Relaxed structures: CrPt7

In CrPt7, every Cr atom was replaced by V or W. Each began in the structure of CrPt7, and the atoms and the lattice relaxed within its symmetry.

CrPt7 (Fm-3m), spin-polarized, relaxed in r2SCAN (VASP):
{"group": "Fm-3m", "cell": {"a": 7.857}, "sites": [["Cr", "4a", 0, 0, 0], ["Pt", "4b", 0, 0, 0.5], ["Pt", "24d", 0, 0.25, 0.25]]}

CrPt7 (Fm-3m), spin-polarized, relaxed in OFR2 (VASP):
{"group": "Fm-3m", "cell": {"a": 7.813}, "sites": [["Cr", "4a", 0, 0, 0], ["Pt", "4b", 0, 0, 0.5], ["Pt", "24d", 0, 0.25, 0.25]]}

VPt7 (Fm-3m), spin-polarized, relaxed in PBEsol (VASP):
{"group": "Fm-3m", "cell": {"a": 7.789}, "sites": [["Pt", "4b", 0, 0, 0.5], ["Pt", "24d", 0, 0.25, 0.25], ["V", "4a", 0, 0, 0]]}

WPt7 (Fm-3m), relaxed in OFR2 (VASP):
{"group": "Fm-3m", "cell": {"a": 7.855}, "sites": [["Pt", "4b", 0, 0, 0.5], ["Pt", "24d", 0, 0.25, 0.25], ["W", "4a", 0, 0, 0]]}
